Relaxed structures: CsAlTe2

In CsAlTe2, one Te atom in 24 was replaced by P or Se. All runs used one cell of 48 atoms, in which the atoms and the lattice relaxed.

CsAlTe2 (C2/c), relaxed in PBE0-1/3 (VASP):
{"group": "C2/c", "cell": {"a": 8.413, "b": 13.353, "c": 6.542, "beta": 113.62}, "sites": [["Al", "4e", 0, 0.4969, 0.25], ["Cs", "4e", 0, 0.136, 0.75], ["Te", "8f", 0.1865, 0.3918, 0.6018]]}

P substituting for Te in CsAlTe2 (C2/c), 1 in 24, spin-polarized, relaxed in HSE06 (our DFT code):
48
Lattice="-0.0212 -13.4973 -0.0041 -0.9781 6.7512 11.9953 -12.6473 -6.7681 -0.0402" pbc="T T T"
P -7.186 -7.917 0.541
Te -11.335 -14.95 0.561
Te -2.896 -1.433 0.603
Al -9.003 -6.683 1.386
Al -4.892 -13.468 1.51
Cs -9.07 -11.741 1.478
Cs -0.611 -11.663 1.463
Al -0.66 -6.706 1.483
Cs -4.799 -4.852 1.499
Te -10.895 -8.277 2.298
Te -6.83 -14.981 2.417
Te -2.614 -8.212 2.378
Te -8.394 -5.286 3.536
Te -12.658 -12.065 3.557
Te -4.235 -12.055 3.615
Cs -6.229 -8.61 4.325
Al -10.322 -6.83 4.412
Cs -10.407 -15.371 4.502
Al -6.18 -13.562 4.527
Al -1.968 -6.796 4.489
Cs -1.946 -1.855 4.5
Te -12.319 -5.367 5.283
Te -8.149 -12.087 5.428
Te -3.941 -5.315 5.365
Te -9.695 -8.225 6.543
Te -1.31 -8.199 6.604
Te -5.484 -1.464 6.641
Al -11.672 -6.746 7.422
Cs -11.676 -11.688 7.474
Al -3.284 -6.711 7.484
Cs -7.459 -4.938 7.454
Cs -3.256 1.833 7.5
Al -7.453 0.012 7.551
Te -5.238 -8.209 8.379
Te -0.984 -1.464 8.369
Te -9.381 -1.506 8.467
Te -11.041 -5.307 9.526
Te -2.658 -5.269 9.582
Te -6.806 1.455 9.646
Al -12.987 -6.811 10.433
Cs -13.005 -1.843 10.447
Cs -8.803 -8.618 10.456
Al -4.593 -6.785 10.482
Cs -4.716 -1.864 10.561
Al -8.781 -0.031 10.567
Te -10.815 -12.001 11.317
Te -6.574 -5.323 11.399
Te -2.308 1.442 11.366

P substituting for Te in CsAlTe2 (C2/c), 1 in 24, spin-polarized, relaxed in PBEsol (our DFT code):
48
Lattice="-0.0063 -13.1292 -0.019 -1.0722 6.5814 11.8514 -12.1213 -6.5705 0.0869" pbc="T T T"
P -6.827 -7.742 0.634
Te -2.73 -1.48 0.636
Te -10.802 -14.596 0.689
Cs -0.596 -11.375 1.44
Al -4.685 -13.099 1.521
Cs -8.658 -11.381 1.511
Al -8.625 -6.484 1.452
Al -0.639 -6.514 1.469
Cs -4.648 -4.778 1.517
Te -6.615 -14.633 2.418
Te -10.526 -8.086 2.364
Te -2.572 -8.059 2.356
Te -4.019 -11.653 3.604
Te -12.104 -11.642 3.647
Te -8.048 -5.044 3.595
Cs -6.018 -8.336 4.302
Al -1.923 -6.605 4.443
Cs -10.008 -14.892 4.532
Al -5.953 -13.187 4.507
Al -9.951 -6.62 4.466
Cs -1.92 -1.782 4.455
Te -11.931 -5.128 5.335
Te -3.888 -5.1 5.308
Te -7.897 -11.665 5.399
Te -1.257 -8.041 6.537
Te -9.32 -8.059 6.569
Te -5.279 -1.489 6.619
Al -11.278 -6.549 7.449
Al -3.219 -6.523 7.408
Cs -7.235 -4.817 7.431
Cs -3.195 1.759 7.432
Cs -11.261 -11.381 7.483
Al -7.224 0.032 7.52
Te -5.157 -8.054 8.293
Te -1.095 -1.498 8.268
Te -9.134 -1.507 8.442
Te -10.642 -5.07 9.525
Te -2.589 -5.045 9.482
Te -6.576 1.513 9.588
Cs -8.551 -8.321 10.405
Al -12.566 -6.607 10.434
Al -4.503 -6.598 10.376
Cs -12.577 -1.738 10.443
Cs -4.637 -1.765 10.469
Al -8.524 -0.013 10.541
Te -10.536 -11.578 11.244
Te -2.395 1.486 11.226
Te -6.459 -5.092 11.283

P substituting for Te in CsAlTe2 (C2/c), 1 in 24, spin-polarized, relaxed in r2SCAN (our DFT code):
48
Lattice="-0.013 -13.499 -0.0059 -1.0298 6.7543 11.9758 -12.4493 -6.7616 0.0251" pbc="T T T"
Te -11.136 -14.963 0.627
P -7.057 -7.928 0.586
Te -2.84 -1.456 0.613
Al -8.868 -6.687 1.426
Al -4.815 -13.47 1.525
Cs -8.91 -11.697 1.51
Cs -0.62 -11.663 1.465
Al -0.653 -6.708 1.485
Cs -4.753 -4.871 1.517
Te -10.77 -8.277 2.347
Te -6.751 -14.991 2.435
Te -2.604 -8.227 2.384
Te -12.45 -12.042 3.618
Te -4.156 -12.041 3.626
Te -8.265 -5.27 3.576
Cs -6.149 -8.611 4.357
Cs -10.254 -15.363 4.542
Al -6.098 -13.56 4.542
Al -10.19 -6.821 4.461
Al -1.955 -6.792 4.488
Cs -1.936 -1.86 4.492
Te -12.177 -5.339 5.343
Te -3.922 -5.296 5.369
Te -8.057 -12.066 5.452
Te -9.569 -8.24 6.584
Te -1.298 -8.216 6.596
Te -5.417 -1.481 6.652
Cs -11.533 -11.682 7.514
Al -11.535 -6.743 7.473
Al -3.267 -6.712 7.481
Cs -7.385 -4.93 7.48
Cs -3.238 1.836 7.497
Al -7.375 0.014 7.573
Te -5.216 -8.224 8.379
Te -1.038 -1.483 8.363
Te -9.295 -1.514 8.504
Te -10.904 -5.286 9.57
Te -2.641 -5.251 9.573
Te -6.73 1.479 9.659
Cs -8.718 -8.606 10.485
Al -12.842 -6.804 10.485
Al -4.57 -6.781 10.477
Cs -12.864 -1.836 10.488
Cs -4.681 -1.856 10.554
Al -8.694 -0.021 10.604
Te -10.721 -11.98 11.345
Te -6.539 -5.296 11.401
Te -2.353 1.461 11.356

P substituting for Te in CsAlTe2 (C2/c), 1 in 24, spin-polarized, relaxed in PBE0-1/3 (VASP):
48
Lattice="-0.0228 -13.3876 -0.0028 -0.9875 6.6951 11.9277 -12.5884 -6.7147 -0.0236" pbc="T T T"
Te -11.28 -14.841 0.58
P -7.149 -7.861 0.552
Te -2.88 -1.43 0.603
Al -8.966 -6.633 1.393
Al -4.872 -13.359 1.506
Cs -9.025 -11.643 1.483
Cs -0.614 -11.573 1.456
Al -0.66 -6.655 1.477
Cs -4.777 -4.817 1.497
Te -10.857 -8.219 2.297
Te -6.804 -14.868 2.406
Te -2.608 -8.157 2.365
Te -8.358 -5.238 3.532
Te -12.602 -11.962 3.559
Te -4.216 -11.951 3.603
Cs -6.203 -8.541 4.321
Al -10.283 -6.775 4.402
Cs -10.362 -15.244 4.49
Al -6.156 -13.454 4.508
Al -1.966 -6.743 4.466
Cs -1.941 -1.837 4.474
Te -12.273 -5.314 5.269
Te -3.933 -5.264 5.333
Te -8.119 -11.98 5.402
Te -9.657 -8.167 6.525
Te -1.311 -8.141 6.573
Te -5.461 -1.46 6.613
Cs -11.63 -11.599 7.442
Al -11.629 -6.691 7.398
Al -3.28 -6.656 7.445
Cs -7.432 -4.9 7.421
Al -7.426 0.012 7.516
Cs -3.246 1.814 7.463
Te -5.23 -8.151 8.33
Te -0.991 -1.463 8.321
Te -9.348 -1.505 8.423
Te -11.001 -5.257 9.494
Te -2.657 -5.217 9.533
Te -6.783 1.452 9.603
Cs -8.779 -8.546 10.412
Al -12.94 -6.76 10.394
Al -4.587 -6.731 10.426
Cs -12.965 -1.828 10.402
Cs -4.697 -1.846 10.504
Al -8.751 -0.034 10.515
Te -10.785 -11.904 11.262
Te -6.562 -5.272 11.337
Te -2.316 1.434 11.302

Se substituting for Te in CsAlTe2 (C2/c), 1 in 24, relaxed in HSE06 (our DFT code):
48
Lattice="0.0006 -13.433 -0.0088 -1.0175 6.7245 12.023 -12.662 -6.7158 -0.0152" pbc="T T T"
Te -11.337 -14.863 0.594
Se -7.235 -7.948 0.569
Te -2.924 -1.445 0.607
Cs -9.022 -11.551 1.443
Al -9.061 -6.67 1.445
Al -4.882 -13.39 1.503
Cs -0.626 -11.606 1.48
Al -0.649 -6.67 1.493
Cs -4.902 -4.903 1.49
Te -6.844 -14.878 2.398
Te -10.995 -8.194 2.353
Te -2.612 -8.17 2.381
Te -12.662 -11.986 3.597
Te -4.232 -11.981 3.615
Te -8.422 -5.278 3.579
Cs -6.205 -8.551 4.423
Cs -10.394 -15.264 4.505
Al -6.189 -13.478 4.517
Al -10.381 -6.774 4.471
Al -1.967 -6.759 4.497
Cs -1.961 -1.841 4.5
Te -8.151 -11.998 5.427
Te -12.355 -5.288 5.353
Te -3.939 -5.276 5.38
Te -9.744 -8.173 6.596
Te -1.32 -8.165 6.614
Te -5.526 -1.453 6.636
Cs -11.701 -11.616 7.504
Al -11.711 -6.683 7.481
Al -3.286 -6.673 7.501
Cs -7.49 -4.896 7.49
Cs -3.279 1.83 7.517
Al -7.487 0.03 7.553
Te -5.25 -8.158 8.398
Te -1.01 -1.452 8.4
Te -9.42 -1.475 8.483
Te -11.068 -5.259 9.588
Te -2.641 -5.251 9.609
Te -6.832 1.443 9.663
Cs -8.809 -8.546 10.503
Al -13.023 -6.751 10.494
Al -4.596 -6.744 10.508
Cs -13.04 -1.818 10.497
Cs -4.628 -1.83 10.538
Al -8.802 -0.027 10.587
Te -10.794 -11.951 11.38
Te -6.559 -5.253 11.414
Te -2.328 1.453 11.401

Se substituting for Te in CsAlTe2 (C2/c), 1 in 24, relaxed in PBEsol (our DFT code):
48
Lattice="0.0041 -13.0806 -0.0069 -1.0955 6.5468 11.8699 -12.1525 -6.5364 0.1091" pbc="T T T"
Te -2.759 -1.485 0.633
Te -10.824 -14.538 0.72
Se -6.901 -7.8 0.651
Al -4.693 -13.042 1.527
Cs -8.664 -11.268 1.519
Cs -0.617 -11.334 1.47
Al -8.718 -6.49 1.519
Al -0.631 -6.492 1.484
Cs -4.713 -4.809 1.518
Te -6.638 -14.563 2.417
Te -10.639 -8.04 2.419
Te -2.574 -8.03 2.364
Te -4.033 -11.601 3.619
Te -8.079 -5.06 3.63
Te -12.128 -11.595 3.69
Cs -5.998 -8.296 4.415
Al -5.975 -13.128 4.514
Al -10.017 -6.59 4.517
Al -1.927 -6.581 4.456
Cs -1.925 -1.762 4.459
Cs -10.018 -14.828 4.556
Te -3.884 -5.066 5.329
Te -7.916 -11.606 5.413
Te -11.97 -5.071 5.399
Te -9.371 -8.03 6.615
Te -1.276 -8.024 6.551
Te -5.317 -1.488 6.612
Al -3.226 -6.497 7.429
Cs -3.219 1.747 7.447
Cs -11.301 -11.344 7.519
Al -11.318 -6.507 7.5
Cs -7.265 -4.8 7.464
Al -7.256 0.036 7.518
Te -5.17 -8.02 8.317
Te -1.105 -1.493 8.291
Te -9.17 -1.503 8.443
Te -2.577 -5.041 9.516
Te -10.667 -5.049 9.585
Te -6.602 1.484 9.608
Cs -8.557 -8.285 10.448
Al -4.512 -6.573 10.407
Cs -4.553 -1.751 10.446
Al -12.602 -6.577 10.486
Cs -12.623 -1.736 10.478
Al -8.549 -0.026 10.528
Te -10.521 -11.569 11.319
Te -6.455 -5.048 11.308
Te -2.4 1.483 11.259

Se substituting for Te in CsAlTe2 (C2/c), 1 in 24, relaxed in r2SCAN (our DFT code):
48
Lattice="-0.0006 -13.4514 -0.0091 -1.0577 6.7339 12.0019 -12.4565 -6.7261 0.0451" pbc="T T T"
Se -7.097 -7.97 0.605
Te -2.86 -1.465 0.614
Te -11.133 -14.9 0.651
Al -4.81 -13.414 1.519
Cs -8.883 -11.563 1.49
Cs -0.629 -11.623 1.481
Al -8.919 -6.683 1.486
Al -0.645 -6.683 1.494
Cs -4.823 -4.91 1.51
Te -6.762 -14.919 2.423
Te -10.847 -8.22 2.401
Te -2.6 -8.2 2.389
Te -4.157 -11.986 3.625
Te -8.288 -5.266 3.613
Te -12.451 -11.988 3.65
Cs -6.13 -8.564 4.427
Al -6.107 -13.497 4.535
Al -10.237 -6.779 4.513
Al -1.955 -6.766 4.497
Cs -1.948 -1.845 4.498
Cs -10.248 -15.287 4.552
Te -8.061 -11.998 5.449
Te -12.204 -5.279 5.404
Te -3.92 -5.267 5.383
Te -9.601 -8.201 6.629
Te -1.308 -8.191 6.607
Te -5.446 -1.472 6.648
Cs -11.547 -11.632 7.543
Al -11.56 -6.697 7.523
Al -3.269 -6.683 7.498
Cs -7.405 -4.903 7.509
Cs -3.26 1.833 7.515
Al -7.398 0.029 7.57
Te -5.225 -8.186 8.399
Te -1.056 -1.474 8.39
Te -9.32 -1.495 8.511
Te -10.918 -5.251 9.622
Te -2.629 -5.238 9.598
Te -6.749 1.465 9.673
Cs -8.718 -8.557 10.524
Al -12.863 -6.761 10.537
Al -4.574 -6.751 10.503
Cs -12.884 -1.821 10.536
Cs -4.62 -1.83 10.545
Al -8.706 -0.026 10.608
Te -10.694 -11.957 11.406
Te -6.528 -5.244 11.419
Te -2.367 1.469 11.388

Se substituting for Te in CsAlTe2 (C2/c), 1 in 24, relaxed in PBE0-1/3 (VASP):
48
Lattice="-0.0008 -13.3309 -0.0144 -1.0243 6.6783 11.9551 -12.6053 -6.666 -0.0051" pbc="T T T"
Te -11.28 -14.755 0.603
Se -7.204 -7.892 0.575
Te -2.908 -1.444 0.609
Cs -8.976 -11.461 1.438
Al -9.024 -6.619 1.443
Al -4.862 -13.291 1.492
Cs -0.623 -11.521 1.464
Al -0.647 -6.618 1.483
Cs -4.879 -4.87 1.483
Te -10.951 -8.14 2.346
Te -6.817 -14.777 2.382
Te -2.602 -8.118 2.365
Te -12.608 -11.884 3.587
Te -4.215 -11.882 3.594
Te -8.389 -5.227 3.567
Cs -6.183 -8.482 4.395
Cs -10.355 -15.146 4.485
Al -6.166 -13.376 4.49
Al -10.341 -6.721 4.453
Al -1.962 -6.706 4.47
Cs -1.959 -1.822 4.476
Te -12.311 -5.24 5.327
Te -3.931 -5.227 5.342
Te -8.123 -11.898 5.39
Te -9.703 -8.115 6.569
Te -1.316 -8.106 6.58
Te -5.502 -1.446 6.608
Al -11.667 -6.63 7.446
Cs -7.462 -4.858 7.45
Cs -11.653 -11.53 7.463
Al -3.28 -6.619 7.456
Al -7.46 0.034 7.515
Cs -3.269 1.816 7.474
Te -5.237 -8.103 8.345
Te -1.015 -1.448 8.349
Te -9.386 -1.47 8.438
Te -11.028 -5.205 9.542
Te -2.64 -5.198 9.554
Te -6.811 1.446 9.616
Cs -8.784 -8.472 10.448
Al -12.976 -6.697 10.443
Al -4.588 -6.692 10.446
Cs -12.996 -1.798 10.45
Cs -4.623 -1.81 10.483
Al -8.773 -0.024 10.534
Te -10.763 -11.851 11.312
Te -6.546 -5.205 11.344
Te -2.335 1.451 11.331
